Relaxed structures from a DFT study of interstitial Ar in BN (P63/mmc)

They can include metastable forms and reference structures, such as a clean host or a free molecule. Learned potentials proposed many of the starting structures, and made any amorphous part.

A periodic cell (ArB48N48), relaxed in r2SCAN+rVV10 with forces of up to 0.10 eV/Å left:
97
Lattice="3.7508 -6.4965 6.5286 -7.5016 0 6.5286 -5.001 -8.662 0" pbc="T T T"
B -1.252 -5.051 1.743
N -3.744 -3.612 1.712
N -2.502 -5.777 1.828
B -3.751 -5.055 1.829
N -1.247 -3.606 1.832
B -2.496 -2.885 1.825
B -2.503 -7.22 1.945
N -5.002 -5.78 1.941
N -2.492 -1.44 1.926
B 0.003 -2.884 1.951
B -6.26 -9.39 2.217
B -3.739 -9.392 2.179
N -3.735 -7.933 2.233
B -5.003 -7.207 2.207
N -4.997 -10.13 2.268
N -6.274 -7.928 2.271
N 1.258 -5.055 4.628
B -5.005 -1.438 4.616
N 0.008 -7.218 4.732
B -6.256 -3.602 4.746
B -3.746 -12.279 4.818
N -2.495 -11.556 4.804
N -8.764 -9.381 4.833
B -8.764 -7.936 4.833
B 0.007 -5.775 4.761
N -5.004 -2.88 4.761
B -2.493 -10.113 4.943
N -1.244 -9.384 4.888
B -1.239 -7.939 4.896
B -7.51 -5.768 4.924
N -1.24 -5.055 4.925
N -6.258 -5.04 4.926
B -3.756 -3.603 4.913
N -4.991 -11.561 5.008
B -7.513 -10.103 4.98
N -7.519 -7.213 5.007
N -2.49 -7.218 5.01
B -5.006 -5.767 5.006
B -2.495 -5.773 4.982
N -3.75 -5.048 4.978
B -1.247 -3.611 4.978
N -2.502 -2.886 4.973
B -5 -10.113 5.066
N -6.259 -9.386 5.083
N -3.744 -9.39 5.067
B -6.263 -7.936 5.068
B -3.746 -7.94 5.065
N -5.004 -7.214 5.078
Ar 3.647 -6.553 6.527
B -3.744 -9.388 8.045
N -6.26 -7.938 8.024
N -3.744 -7.941 7.971
B -5.004 -7.215 7.982
B -2.486 -7.218 7.993
N -5.006 -5.765 7.981
N -2.491 -5.77 7.98
B -3.75 -5.042 7.991
N -6.248 -12.27 8.094
B -4.994 -11.552 8.149
B -7.503 -11.544 8.078
N -7.511 -10.101 8.117
N -4.999 -10.108 8.072
N -2.492 -10.114 8.126
B -6.255 -9.382 8.06
B -1.24 -9.386 8.137
N -1.23 -7.941 8.065
B -7.511 -7.216 8.131
N -7.507 -5.77 8.15
B -1.237 -5.053 8.094
B -6.257 -5.041 8.105
N -3.758 -3.596 8.051
B -5.005 -2.878 8.233
N -3.747 -12.275 8.307
B -2.496 -11.552 8.307
B -8.759 -9.381 8.265
N -8.76 -7.938 8.281
B 0.013 -7.219 8.257
N 0.012 -5.774 8.256
N -6.256 -3.599 8.252
N -10.01 -10.101 8.406
B -3.747 -13.716 8.471
B -3.75 -7.948 10.827
N -5.021 -7.225 10.756
N -2.478 -7.224 10.819
N -3.75 -5.028 10.817
B -7.492 -14.427 10.884
B -5.012 -5.765 10.852
B -8.753 -12.272 11.121
N -3.75 -9.376 11.096
B -6.25 -7.936 11.058
N -6.259 -13.716 11.173
N -7.503 -11.549 11.236
B -5.001 -10.1 11.207
N -6.249 -9.377 11.196
B -6.255 -12.27 11.252
N -5.006 -11.542 11.347
B -7.498 -10.103 11.3

A periodic cell (ArB48N48), relaxed in r2SCAN+rVV10 with forces of up to 0.12 eV/Å left:
97
Lattice="3.7508 -6.4965 6.5286 -7.5016 0 6.5286 -5.001 -8.662 0" pbc="T T T"
N -3.775 -7.96 0.965
B -5.001 -7.26 1.318
N -0.004 -1.482 1.255
N -2.506 -5.822 1.389
B -1.25 -0.765 1.45
N -6.25 -7.982 1.47
B -1.254 -5.098 1.479
N -1.249 -3.651 1.539
N -4.998 -5.829 1.558
B -3.75 -5.1 1.561
B -2.497 -2.932 1.638
N -2.495 -1.486 1.637
N -3.745 -3.661 1.724
Ar -2.88 -8.839 3.277
N -8.731 -9.379 4.747
B -4.986 -1.443 4.73
B -8.734 -7.932 4.759
N -7.478 -7.216 4.841
B -7.491 -5.771 4.846
B -6.242 -3.61 4.808
N -4.988 -2.892 4.77
B -7.481 -10.1 4.891
N -6.236 -5.056 4.878
B -3.737 -3.611 4.888
N -2.486 -2.884 4.922
B -6.236 -7.937 5.041
B -4.989 -5.777 5.038
N -3.739 -5.054 5.037
N 1.25 -5.044 4.976
B -1.241 -3.604 5.043
B -3.747 -12.265 5.113
B -0.003 -10.096 5.142
N -6.233 -9.381 5.07
B 0.002 -5.772 5.075
N -1.246 -5.05 5.098
N -4.994 -11.539 5.156
N -2.498 -11.536 5.2
N -4.99 -7.217 5.217
N 0 -7.218 5.152
B -2.495 -5.775 5.205
B -4.993 -10.098 5.308
B -1.24 -7.93 5.404
B -2.497 -10.114 5.499
N -1.231 -9.385 5.456
B -3.76 -7.934 5.515
N -2.498 -7.2 5.49
N -3.768 -9.394 5.653
N -9.999 -10.166 7.519
B -11.267 -9.428 7.529
B -10.009 -7.246 7.642
B -8.747 -9.434 7.686
N -8.748 -7.979 7.668
B -5.005 -2.922 7.836
B -7.504 -2.925 7.932
N -7.517 -10.143 7.99
B -7.517 -7.265 7.958
N -7.508 -5.819 8.026
N -6.254 -3.647 7.951
B -7.514 -11.587 8.097
B -6.259 -5.09 8.082
N -3.765 -3.643 8.055
B -3.747 -13.759 8.176
N -6.264 -12.307 8.234
B -2.496 -11.604 8.247
B -6.27 -9.425 8.172
N -6.272 -7.98 8.161
N -5.013 -5.811 8.213
N -0.001 -5.814 8.247
B -3.762 -5.084 8.209
N -3.753 -12.315 8.253
B -5.01 -11.59 8.28
N -5.022 -10.147 8.325
B -1.25 -9.435 8.331
N -1.249 -7.985 8.345
B -5.02 -7.257 8.275
B 0.002 -7.26 8.261
N -2.512 -5.809 8.307
B -1.258 -5.091 8.27
N -2.503 -10.159 8.359
B -3.762 -9.428 8.367
N -3.765 -7.979 8.374
B -2.506 -7.257 8.356
N -2.494 -7.21 11.241
B -7.499 -14.421 11.264
N -8.755 -13.693 11.319
N -6.241 -13.701 11.261
N -3.746 -9.38 11.337
B -3.749 -7.934 11.303
B -6.251 -12.257 11.36
N -4.995 -11.543 11.368
B -5.001 -10.098 11.403
N -5.003 -7.209 11.371
B -5.002 -5.762 11.39
B -8.757 -12.255 11.508
N -7.503 -11.535 11.495
N -6.253 -9.376 11.527
B -6.251 -7.932 11.527

A periodic cell (ArB48N48), relaxed in r2SCAN+rVV10 with forces of up to 0.11 eV/Å left:
97
Lattice="3.7508 -6.4965 6.5286 -7.5016 0 6.5286 -5.001 -8.662 0" pbc="T T T"
N -6.224 -7.906 1.59
N -4.98 -5.746 1.644
B -3.711 -9.358 1.697
N -3.716 -7.914 1.725
B -4.97 -7.19 1.659
N -3.725 -3.581 1.749
N -2.473 -1.408 1.706
N 0.035 -1.414 1.731
B -1.22 -0.688 1.688
B -2.46 -7.197 1.765
N -2.471 -5.753 1.84
B -3.727 -5.027 1.762
B -1.209 -5.034 1.831
N -1.214 -3.582 1.832
B -2.47 -2.855 1.78
B 0.041 -2.86 1.774
N -4.985 -11.529 4.693
B -4.993 -10.078 4.709
N -6.253 -9.353 4.74
N -3.731 -9.366 4.727
N -1.24 -5.038 4.749
B -1.243 -3.59 4.72
N -2.501 -2.864 4.739
B -3.729 -12.256 4.756
N -2.473 -11.534 4.833
B -7.505 -10.079 4.78
B -2.478 -10.089 4.829
B -3.743 -7.923 4.795
N -2.489 -7.204 4.816
B -2.494 -5.759 4.798
B 0.013 -5.765 4.807
N 1.267 -5.041 4.804
B -3.753 -3.588 4.843
N -8.753 -9.353 4.896
B -6.253 -7.912 4.896
B -1.236 -7.928 4.893
N -4.997 -7.196 4.872
N 0.017 -7.21 4.918
N -3.749 -5.034 4.854
N -1.227 -9.373 4.963
B -5.003 -5.754 4.961
N -5.006 -2.87 4.954
B -4.999 -1.424 4.958
B -8.748 -7.917 5.093
B 1.26 -7.933 5.103
N -7.496 -7.193 5.122
B 0.007 -10.089 5.227
N -9.994 -7.198 5.244
N -6.249 -5.04 5.182
B -6.247 -3.593 5.157
N -7.496 -2.875 5.304
B -7.496 -5.761 5.379
N -8.729 -5.053 5.727
N -6.228 -12.258 7.489
B -4.955 -11.524 7.463
N -4.952 -10.055 7.464
N -3.702 -12.247 7.679
B -7.467 -11.528 7.719
B -6.202 -9.35 7.729
N -7.458 -10.077 7.804
B -3.715 -9.357 7.769
B -1.214 -5.02 7.771
B -3.713 -13.68 7.903
B -2.468 -11.526 7.93
N -2.47 -10.08 7.939
N -3.71 -7.919 7.946
N -2.459 -5.743 7.944
N 0.035 -5.74 7.921
N -6.205 -7.926 8.011
B -4.956 -7.196 8.036
B -2.462 -7.189 8.008
B -3.708 -5.025 8.016
N -3.707 -3.579 7.964
N -9.956 -10.078 8.145
B -8.7 -9.362 8.062
B -1.222 -9.359 8.125
N -1.216 -7.913 8.089
B 0.031 -7.181 8.101
N -4.953 -5.753 8.149
B -4.956 -2.86 8.126
N -8.706 -7.922 8.212
B -7.45 -7.205 8.204
N -7.451 -5.763 8.343
B -6.203 -5.033 8.26
N -6.205 -3.586 8.259
Ar -5.386 -11.219 9.794
N -8.741 -13.697 11.541
B -4.989 -5.764 11.463
B -7.493 -14.416 11.617
B -8.731 -12.251 11.569
N -4.992 -7.208 11.579
N -2.496 -7.201 11.56
B -3.744 -7.931 11.653
N -7.495 -11.536 11.838
N -6.245 -9.364 11.888
B -6.241 -12.262 12.012
B -4.989 -10.091 12.057

A periodic cell (ArB100N100), relaxed in r2SCAN+rVV10 with forces of up to 0.14 eV/Å left:
201
Lattice="12.5026 0 0 6.2513 10.8276 0 0 0 13.0573" pbc="T T T"
N 12.504 7.217 1.62
N 6.253 0.721 1.666
B 4.998 1.441 1.699
B 7.507 1.442 1.71
N 5 2.885 1.666
N 7.504 2.886 1.674
B 3.748 3.606 1.694
B 6.252 3.609 1.656
B 8.756 3.606 1.71
N 11.254 5.046 1.679
N 13.753 5.046 1.674
N 3.752 5.053 1.662
N 6.252 5.055 1.673
N 8.752 5.052 1.666
B 5.002 5.779 1.707
B 7.501 5.778 1.707
B 10.002 5.774 1.666
B 12.504 5.771 1.651
B 15.004 5.775 1.667
N 9.999 7.221 1.677
N 15.01 7.222 1.685
B 11.251 7.941 1.656
B 13.757 7.941 1.658
N 11.249 9.385 1.677
N 13.76 9.386 1.689
B 12.504 10.105 1.666
N 3.746 0.721 1.807
N 8.758 0.722 1.836
N 2.498 2.882 1.806
N 10.005 2.882 1.828
B 11.255 3.604 1.817
B 13.751 3.604 1.806
N 5.005 7.223 1.832
N 7.5 7.222 1.827
B 8.75 7.942 1.818
B 16.257 7.944 1.829
B 9.999 10.105 1.809
B 15.01 10.106 1.832
N 12.503 2.88 1.945
N 8.748 9.386 1.944
B 2.498 1.441 1.958
B 10.005 1.442 1.995
B 6.253 7.941 1.992
N 16.26 9.387 1.974
N 1.267 0.73 2.247
B 12.503 1.454 2.214
B 7.512 10.099 2.212
B 17.496 10.1 2.244
N 11.235 0.734 2.297
N 6.254 9.361 2.291
B 6.251 0.722 4.944
N 5.001 1.444 4.946
B 5.001 2.888 4.94
B 7.5 2.887 4.948
N 3.75 3.609 4.942
N 6.251 3.609 4.934
B 3.751 5.052 4.933
B 6.251 5.053 4.945
B 8.75 5.052 4.944
B 11.25 5.052 4.93
B 13.752 5.052 4.93
N 5.001 5.773 4.947
N 10 5.774 4.926
N 12.501 5.773 4.91
N 15.002 5.773 4.921
B 10.002 7.218 4.935
B 12.502 7.217 4.908
B 15.003 7.217 4.936
N 11.252 7.94 4.913
N 13.753 7.938 4.913
B 11.252 9.384 4.935
B 13.752 9.384 4.946
N 12.501 10.106 4.928
B 3.752 0.723 4.983
B 8.75 0.724 4.995
N 2.504 1.445 5.025
N 7.5 1.444 4.954
N 9.999 1.446 5.037
B 2.501 2.887 4.979
B 9.999 2.889 4.991
B 12.502 2.888 5.008
N 8.75 3.61 4.953
N 11.251 3.61 4.973
N 13.753 3.609 4.968
N 7.501 5.773 4.951
B 5.001 7.216 4.989
B 7.501 7.216 4.99
N 6.251 7.935 5.037
N 8.752 7.938 4.975
N 16.253 7.938 4.978
B 8.753 9.381 5.01
B 16.252 9.382 5.017
N 10.002 10.106 4.972
N 15.003 10.106 4.981
B 1.253 0.723 5.054
B 11.25 0.723 5.059
N 12.503 1.445 5.064
B 6.252 9.38 5.059
N 7.504 10.104 5.064
N 17.502 10.104 5.07
N 1.253 0.725 7.988
N 11.252 0.725 7.983
B 2.504 1.446 8.043
B 10.001 1.446 8.036
B 12.504 1.449 7.994
N 12.503 2.893 8.021
B 6.252 7.94 8.038
N 6.253 9.383 7.984
N 8.757 9.384 8.022
N 16.25 9.383 8.011
B 7.505 10.106 7.994
B 17.502 10.106 7.991
N 3.753 0.723 8.081
N 6.253 0.723 8.126
N 8.752 0.722 8.072
B 5.003 1.444 8.12
B 7.503 1.444 8.116
N 2.502 2.89 8.082
N 5.002 2.889 8.141
N 7.503 2.888 8.136
N 10.003 2.89 8.074
B 3.751 3.611 8.123
B 6.252 3.61 8.146
B 8.753 3.611 8.115
B 11.254 3.612 8.069
B 13.753 3.612 8.069
N 3.751 5.054 8.131
N 6.253 5.054 8.139
N 8.754 5.054 8.126
N 11.254 5.055 8.105
N 13.754 5.055 8.11
B 5.002 5.776 8.12
B 7.503 5.776 8.118
B 10.003 5.776 8.113
B 12.504 5.777 8.113
B 15.004 5.777 8.118
N 5.001 7.219 8.075
N 7.503 7.219 8.077
N 10.003 7.22 8.106
N 12.503 7.22 8.123
N 15.003 7.22 8.104
B 8.754 7.942 8.067
B 11.253 7.941 8.111
B 13.753 7.941 8.109
B 16.253 7.941 8.06
N 11.254 9.384 8.105
N 13.753 9.385 8.104
B 10.004 10.106 8.071
B 12.503 10.107 8.112
B 15.002 10.105 8.058
N 17.483 10.095 10.743
B 1.259 0.729 10.848
B 11.241 0.728 10.816
N 12.502 1.463 10.787
B 6.249 9.373 10.819
N 7.516 10.098 10.79
B 16.255 9.386 11.047
N 2.494 1.442 11.115
N 10.006 1.441 11.085
B 12.502 2.884 11.08
N 6.25 7.947 11.088
B 8.747 9.387 11.082
B 3.745 0.722 11.243
B 8.755 0.722 11.219
B 2.497 2.885 11.245
B 10.004 2.884 11.226
N 11.254 3.605 11.228
N 13.749 3.605 11.239
B 5.002 7.224 11.224
B 7.498 7.224 11.23
N 8.748 7.946 11.231
N 16.255 7.947 11.216
N 9.995 10.106 11.237
N 15.008 10.106 11.213
B 11.252 5.049 11.348
B 9.997 7.222 11.348
B 15.006 7.223 11.342
B 11.247 9.386 11.35
B 13.757 9.386 11.337
B 6.25 0.722 11.378
N 4.995 1.442 11.374
N 7.506 1.442 11.363
B 4.998 2.887 11.398
B 7.503 2.887 11.388
N 3.745 3.607 11.377
N 6.25 3.611 11.429
N 8.756 3.606 11.366
B 13.751 5.049 11.351
B 3.75 5.055 11.384
B 6.25 5.057 11.395
B 8.751 5.054 11.382
N 5.001 5.782 11.367
N 7.5 5.782 11.366
N 10.001 5.775 11.384
N 12.501 5.773 11.381
N 15.002 5.776 11.388
B 12.502 7.22 11.393
N 11.249 7.942 11.38
N 13.754 7.942 11.376
N 12.502 10.107 11.383
Ar 18.655 10.774 13.052

A periodic cell (ArB48N48), relaxed in r2SCAN+rVV10 with forces of up to 0.15 eV/Å left:
97
Lattice="3.7508 -6.4965 6.5286 -7.5016 0 6.5286 -5.001 -8.662 0" pbc="T T T"
N -3.77 -7.924 1.437
B -3.767 -9.373 1.491
N -6.283 -7.924 1.518
B -5.029 -7.196 1.471
B -2.509 -7.203 1.453
N -2.518 -5.754 1.456
N -5.029 -5.746 1.495
B -3.774 -5.026 1.504
B -1.262 -5.04 1.547
N -0.022 -1.43 1.532
B -1.279 -0.707 1.55
N -3.782 -3.582 1.605
N -1.27 -3.595 1.569
B -2.524 -2.869 1.598
B -0.016 -2.876 1.589
N -2.534 -1.425 1.634
B -3.756 -7.961 4.226
N -2.477 -7.235 4.18
N -5.031 -7.232 4.269
B -2.499 -5.79 4.396
N -3.758 -9.399 4.457
B -1.258 -7.951 4.531
B -5.021 -5.791 4.473
N -3.76 -5.066 4.477
B -5.007 -10.117 4.633
B -6.257 -7.951 4.571
N -1.263 -5.07 4.646
B -2.514 -10.118 4.659
N -6.258 -9.395 4.669
N -1.262 -9.395 4.682
B -3.76 -3.637 4.739
B -1.262 -3.625 4.74
N -5.012 -11.559 4.777
B -7.505 -10.121 4.815
N -7.501 -7.238 4.787
N -0.021 -7.234 4.789
B -7.506 -5.795 4.842
B -0.018 -5.79 4.8
N -6.251 -5.078 4.766
N -2.512 -2.906 4.777
B -3.766 -12.282 4.871
N -2.515 -11.555 4.862
N -8.753 -9.403 4.942
B -8.751 -7.957 4.931
B -6.255 -3.639 4.938
N -5.003 -2.916 4.929
N 1.225 -5.064 4.964
B -5.002 -1.468 5.012
N -7.505 -2.916 5.079
N -6.256 -0.743 5.1
Ar -3.55 -7.158 6.53
N -8.753 -7.93 8.019
N -10.014 -10.1 8.07
B -8.76 -9.374 8.088
B -3.779 -13.697 8.167
N -3.774 -12.251 8.204
B -2.526 -11.52 8.18
N -7.513 -10.097 8.201
B -7.506 -7.208 8.197
N -7.51 -5.764 8.191
N -6.267 -3.603 8.219
B -5.015 -2.88 8.213
N -6.272 -12.262 8.339
B -7.52 -11.541 8.297
B -5.021 -11.531 8.306
B -0.03 -7.204 8.334
N -0.025 -5.761 8.316
B -6.261 -5.046 8.347
N -5.018 -10.088 8.423
N -2.529 -10.081 8.379
B -6.268 -9.371 8.351
B -1.275 -9.363 8.35
N -6.264 -7.926 8.423
N -3.77 -3.605 8.357
N -1.274 -7.925 8.536
B -1.273 -5.042 8.457
B -3.773 -9.365 8.609
N -5.026 -5.761 8.63
B -3.768 -5.036 8.601
B -5.032 -7.216 8.726
N -2.51 -5.757 8.724
B -2.516 -7.215 8.801
N -3.783 -7.952 8.957
B -7.518 -10.116 11.406
N -6.254 -13.731 11.546
B -8.767 -12.281 11.495
B -6.26 -12.287 11.513
N -7.514 -11.561 11.482
N -5.005 -11.569 11.492
B -5.01 -10.126 11.544
N -6.265 -9.399 11.5
B -6.275 -7.955 11.5
B -7.509 -14.452 11.599
N -8.768 -13.727 11.591
B -3.764 -7.963 11.627
N -5.024 -7.234 11.627
B -5.023 -5.787 11.582

A periodic cell (ArB48N48), relaxed in HSE06:
97
Lattice="3.7508 -6.4965 6.5286 -7.5016 0 6.5286 -5.001 -8.662 0" pbc="T T T"
B -1.25 -5.052 1.738
N -3.743 -3.612 1.71
N -2.5 -5.778 1.817
B -3.748 -5.056 1.817
N -1.247 -3.607 1.82
B -2.495 -2.886 1.813
B -2.503 -7.221 1.923
N -5 -5.778 1.923
B 0.002 -2.883 1.928
N -2.495 -1.441 1.91
B -3.741 -9.391 2.147
N -4.998 -10.128 2.237
N -6.273 -7.928 2.241
N -3.736 -7.933 2.204
B -5.003 -7.207 2.174
B -1.26 -0.727 2.183
N 1.257 -5.056 4.644
B -5.004 -1.439 4.638
N 0.007 -7.218 4.745
B -3.745 -12.279 4.824
N -2.495 -11.556 4.81
N -8.762 -9.38 4.838
B -8.763 -7.936 4.835
B 0.007 -5.776 4.774
B -6.255 -3.602 4.758
N -5.004 -2.881 4.771
B -2.494 -10.113 4.937
N -1.245 -9.384 4.889
B -1.242 -7.939 4.896
B -7.511 -5.767 4.918
N -1.241 -5.056 4.926
N -6.259 -5.041 4.924
B -3.754 -3.603 4.913
N -4.991 -11.561 4.999
B -7.511 -10.104 4.973
B -4.999 -10.114 5.047
B -6.263 -7.937 5.05
N -7.518 -7.211 4.996
N -2.492 -7.217 5.005
B -5.006 -5.767 4.998
B -2.496 -5.773 4.978
N -3.752 -5.048 4.975
B -1.246 -3.613 4.973
N -2.5 -2.887 4.969
N -6.257 -9.386 5.067
N -3.744 -9.389 5.054
B -3.747 -7.94 5.05
N -5.005 -7.213 5.065
Ar 3.651 -6.549 6.526
N -6.259 -7.939 8.032
N -3.745 -7.942 7.986
B -5.003 -7.215 7.998
B -2.488 -7.218 8.01
N -5.006 -5.765 7.996
N -2.492 -5.77 7.995
B -3.75 -5.043 8.009
N -6.249 -12.269 8.097
B -4.995 -11.552 8.148
B -7.505 -11.544 8.084
N -7.51 -10.101 8.117
N -4.999 -10.107 8.075
N -2.491 -10.113 8.128
B -6.255 -9.383 8.065
B -3.744 -9.389 8.053
B -1.239 -9.387 8.142
N -1.232 -7.942 8.074
B -7.509 -7.217 8.134
B -1.239 -5.051 8.099
B -6.257 -5.042 8.111
N -3.759 -3.597 8.059
N -7.506 -5.771 8.15
N 0.01 -5.774 8.248
N -6.257 -3.599 8.245
B -5.006 -2.878 8.227
N -3.747 -12.273 8.294
B -2.496 -11.552 8.295
B -8.759 -9.38 8.256
N -8.759 -7.938 8.272
B 0.012 -7.218 8.25
B -3.747 -13.715 8.444
N -10.009 -10.1 8.39
N -5.019 -7.225 10.788
N -2.478 -7.224 10.848
N -3.749 -5.03 10.847
B -7.491 -14.428 10.912
B -3.749 -7.948 10.863
B -5.01 -5.766 10.886
B -8.753 -12.273 11.143
N -3.75 -9.377 11.115
B -6.25 -7.936 11.084
N -6.258 -13.714 11.188
N -7.504 -11.548 11.247
B -5.002 -10.099 11.222
N -6.251 -9.377 11.21
B -6.256 -12.268 11.263
N -5.007 -11.541 11.349
B -7.5 -10.103 11.306

A periodic cell (ArB48N48), relaxed in DD-RSH-CAM:
97
Lattice="3.7508 -6.4965 6.5286 -7.5016 0 6.5286 -5.001 -8.662 0" pbc="T T T"
B -1.253 -5.05 1.742
N -3.745 -3.61 1.724
N -2.503 -5.776 1.816
B -3.751 -5.054 1.817
N -1.248 -3.606 1.819
B -2.496 -2.885 1.815
B -2.501 -7.218 1.917
N -5.001 -5.781 1.909
B 0.003 -2.886 1.926
N -2.49 -1.439 1.899
B -3.74 -9.39 2.129
N -4.996 -10.128 2.212
N -6.271 -7.928 2.214
N -3.735 -7.933 2.178
B -5.001 -7.209 2.155
B -1.256 -0.726 2.166
B -5.004 -1.439 4.641
N 1.258 -5.056 4.657
B -3.746 -12.277 4.816
N -2.496 -11.555 4.802
N -8.762 -9.381 4.83
B -8.763 -7.937 4.824
N 0.007 -7.217 4.75
B 0.006 -5.775 4.776
B -6.255 -3.602 4.761
N -5.005 -2.88 4.778
B -2.494 -10.111 4.92
N -1.243 -9.385 4.876
B -1.241 -7.939 4.888
B -7.508 -5.77 4.9
N -1.241 -5.053 4.918
N -6.257 -5.042 4.909
B -3.756 -3.605 4.909
N -4.993 -11.557 4.974
B -7.51 -10.103 4.954
B -5 -10.11 5.021
N -6.257 -9.383 5.036
N -3.744 -9.389 5.025
B -6.259 -7.935 5.023
B -3.746 -7.941 5.028
N -7.516 -7.214 4.967
N -5.002 -7.214 5.04
N -2.491 -7.218 4.988
B -5.005 -5.768 4.982
B -2.495 -5.774 4.967
N -3.75 -5.049 4.966
B -1.248 -3.61 4.957
N -2.504 -2.886 4.955
Ar 3.657 -6.544 6.53
N -3.746 -7.94 8.012
B -5.005 -7.216 8.021
B -2.489 -7.219 8.037
N -5.006 -5.767 8.025
N -2.494 -5.772 8.026
B -3.751 -5.045 8.035
N -6.248 -12.271 8.108
B -7.502 -11.545 8.097
N -7.509 -10.101 8.126
N -4.999 -10.107 8.085
N -2.494 -10.112 8.144
B -6.254 -9.382 8.077
B -3.746 -9.386 8.07
N -6.26 -7.938 8.051
N -1.233 -7.941 8.102
B -7.51 -7.215 8.145
B -1.24 -5.053 8.115
B -6.256 -5.044 8.129
N -3.756 -3.599 8.082
B -4.996 -11.551 8.151
B -1.242 -9.386 8.161
N -7.507 -5.769 8.165
B -5.004 -2.88 8.234
N -3.747 -12.275 8.286
B -2.496 -11.552 8.293
B -8.758 -9.381 8.255
N -8.759 -7.938 8.272
B 0.012 -7.218 8.259
N 0.011 -5.774 8.251
N -6.255 -3.601 8.253
B -3.748 -13.714 8.441
N -10.009 -10.101 8.379
N -5.022 -7.225 10.815
B -7.495 -14.429 10.93
N -8.753 -13.692 10.87
B -3.752 -7.947 10.883
N -2.482 -7.224 10.874
B -5.012 -5.767 10.904
B -8.752 -12.27 11.144
N -3.75 -9.374 11.132
B -6.252 -7.938 11.092
N -6.261 -13.716 11.192
N -7.502 -11.549 11.246
B -5 -10.101 11.224
N -6.249 -9.38 11.214
B -6.254 -12.27 11.258
N -5.005 -11.544 11.335
B -7.498 -10.105 11.303
